Relaxed structures: Al2GeSe

In Al2GeSe, one Se atom in 10 was replaced by P, S or I. All runs used one cell of 40 atoms, in which the atoms and the lattice relaxed.

P substituting for Se in Al2GeSe (I-42d), 1 in 10, relaxed in r2SCAN (VASP):
{"group": "I-4", "cell": {"a": 12.758, "c": 11.542}, "sites": [["Al", "8g", 0.0424, 0.3527, 0.1252], ["Al", "8g", 0.0438, 0.8522, 0.8828], ["Al", "8g", 0.0538, 0.8571, 0.3738], ["Al", "8g", 0.057, 0.3461, 0.6251], ["Al", "8g", 0.2425, 0.753, 0.1257], ["Ge", "2b", 0, 0, 0.5], ["Ge", "2c", 0, 0.5, 0.25], ["Ge", "8g", 0.098, 0.2002, 0.7519], ["Ge", "8g", 0.0996, 0.7011, 0.9982], ["P", "2a", 0, 0, 0], ["Se", "2d", 0, 0.5, 0.75], ["Se", "8g", 0.1, 0.1993, 0.2492], ["Se", "8g", 0.1002, 0.7002, 0.4997]]}

P substituting for Se in Al2GeSe (I-42d), 1 in 10, relaxed in PBEsol (GPAW):
{"group": "I-4", "cell": {"a": 12.779, "c": 11.562}, "sites": [["Al", "8g", 0.043, 0.3522, 0.1251], ["Al", "8g", 0.0447, 0.8531, 0.8826], ["Al", "8g", 0.0536, 0.8564, 0.3736], ["Al", "8g", 0.056, 0.3464, 0.6249], ["Al", "8g", 0.243, 0.7527, 0.1257], ["Ge", "2b", 0, 0, 0.5], ["Ge", "2c", 0, 0.5, 0.25], ["Ge", "8g", 0.0975, 0.2003, 0.7522], ["Ge", "8g", 0.0996, 0.7013, 0.9978], ["P", "2a", 0, 0, 0], ["Se", "2d", 0, 0.5, 0.75], ["Se", "8g", 0.1001, 0.1991, 0.2492], ["Se", "8g", 0.1005, 0.7002, 0.4995]]}

S substituting for Se in Al2GeSe (I-42d), 1 in 10, relaxed in r2SCAN (VASP):
{"group": "I-4", "cell": {"a": 12.75, "c": 11.541}, "sites": [["Al", "8g", 0.042, 0.3535, 0.1246], ["Al", "8g", 0.0446, 0.848, 0.8797], ["Al", "8g", 0.0534, 0.8568, 0.3749], ["Al", "8g", 0.0581, 0.3459, 0.6263], ["Al", "8g", 0.2437, 0.7532, 0.1258], ["Ge", "2b", 0, 0, 0.5], ["Ge", "2c", 0, 0.5, 0.25], ["Ge", "8g", 0.0993, 0.1987, 0.7516], ["Ge", "8g", 0.1007, 0.7016, 0.9994], ["S", "2a", 0, 0, 0], ["Se", "2d", 0, 0.5, 0.75], ["Se", "8g", 0.0992, 0.6995, 0.5003], ["Se", "8g", 0.0994, 0.1991, 0.2483]]}

S substituting for Se in Al2GeSe (I-42d), 1 in 10, relaxed in PBEsol (GPAW):
{"group": "I-4", "cell": {"a": 12.773, "c": 11.559}, "sites": [["Al", "8g", 0.0426, 0.353, 0.1245], ["Al", "8g", 0.045, 0.8491, 0.88], ["Al", "8g", 0.053, 0.8559, 0.3749], ["Al", "8g", 0.0573, 0.3462, 0.6264], ["Al", "8g", 0.2447, 0.7527, 0.1259], ["Ge", "2b", 0, 0, 0.5], ["Ge", "2c", 0, 0.5, 0.25], ["Ge", "8g", 0.0992, 0.1986, 0.7517], ["Ge", "8g", 0.1009, 0.7017, 0.9993], ["S", "2a", 0, 0, 0], ["Se", "2d", 0, 0.5, 0.75], ["Se", "8g", 0.0991, 0.6994, 0.5003], ["Se", "8g", 0.0994, 0.199, 0.2481]]}

I substituting for Se in Al2GeSe (I-42d), 1 in 10, relaxed in r2SCAN (VASP):
{"group": "I-4", "cell": {"a": 12.827, "c": 11.675}, "sites": [["Al", "8g", 0.0448, 0.3546, 0.1255], ["Al", "8g", 0.0524, 0.8238, 0.8577], ["Al", "8g", 0.0533, 0.8578, 0.3763], ["Al", "8g", 0.0565, 0.3474, 0.6233], ["Al", "8g", 0.2419, 0.7551, 0.1222], ["Ge", "2b", 0, 0, 0.5], ["Ge", "2c", 0, 0.5, 0.25], ["Ge", "8g", 0.0986, 0.6974, 0.0021], ["Ge", "8g", 0.1035, 0.2013, 0.7463], ["I", "2a", 0, 0, 0], ["Se", "2d", 0, 0.5, 0.75], ["Se", "8g", 0.1007, 0.7007, 0.4997], ["Se", "8g", 0.1014, 0.2023, 0.2537]]}

I substituting for Se in Al2GeSe (I-42d), 1 in 10, relaxed in PBEsol (GPAW):
{"group": "I-4", "cell": {"a": 12.844, "c": 11.698}, "sites": [["Al", "8g", 0.0461, 0.3542, 0.1257], ["Al", "8g", 0.0523, 0.8245, 0.8577], ["Al", "8g", 0.0526, 0.8569, 0.3764], ["Al", "8g", 0.056, 0.3481, 0.6233], ["Al", "8g", 0.243, 0.7545, 0.1219], ["Ge", "2b", 0, 0, 0.5], ["Ge", "2c", 0, 0.5, 0.25], ["Ge", "8g", 0.0982, 0.6974, 0.0027], ["Ge", "8g", 0.1042, 0.2014, 0.7459], ["I", "2a", 0, 0, 0], ["Se", "2d", 0, 0.5, 0.75], ["Se", "8g", 0.1003, 0.7008, 0.4998], ["Se", "8g", 0.1013, 0.2024, 0.2539]]}
